Crystal record: K4AgAuP2 (C2/m)

K4AgAuP2 was derived from K2AuP (Cmcm) by replacing 50% of the Au by Ag in an ordered pattern.

The geometry is from PBEsol (VASP, 450 eV cutoff) under symmetry constraints. Single-point runs followed with the hybrid HSE06 (VASP) and r2SCAN (Quantum ESPRESSO). Values from the machine-learned potential PET-MAD-S 1.6+D3(BJ) follow a separate relaxation.

Computing times, on virtual CPUs of a shared server
Method | k-points | One run
PBEsol (VASP) | 4×4×4 | not given
r2SCAN (Quantum ESPRESSO) | 4×4×4 | 3.3 min on 4 CPUs
HSE06 (VASP) | 2×2×2 | not given
PET-MAD-S 1.6+D3(BJ) | n/a | under 1 s on 1 CPU
One run is the wall time to compute the 8-atom cell from scratch, at fixed geometry with those k-points, plus any analysis of its bands, orbitals and charges, which differs between methods.

The formation energy's elemental references include orthorhombic P.

The crystal is monoclinic, C2/m (No. 12), with a = 7.515 Å, b = 9.748 Å, c = 5.955 Å, β = 90.4°. Its sites are P 4i (0.248, 0, 0.752); K 8j (0.143, 0.172, 0.247); Ag 2d (0, 1/2, 1/2); Au 2b (0, 1/2, 0).

Property | Method and value
Band gap (eV) | PBEsol gives 0.98, HSE06 gives 1.68, r2SCAN gives 1.28
Formation energy (eV/atom) | PBEsol gives −0.410, PET-MAD-S 1.6+D3(BJ) gives −0.543
Volume per atom (Å³) | PBEsol gives 27.26, PET-MAD-S 1.6+D3(BJ) gives 26.90
Bulk modulus (GPa) | PBEsol gives 26, PET-MAD-S 1.6+D3(BJ) gives 28
Harmonic-mean electron mass (m_e) | PBEsol gives 0.290, r2SCAN gives 0.316
Shear modulus (GPa) | PBEsol gives 13, PET-MAD-S 1.6+D3(BJ) gives 13
Debye temperature from elasticity (K) | PBEsol gives 196, PET-MAD-S 1.6+D3(BJ) gives 202

In PBEsol the gap is nearly direct; the valence edge is mainly P p and Au d; the conduction edge is mainly Au p and Ag p.

At 0 K, PBEsol finds no imaginary vibration at the zone centre.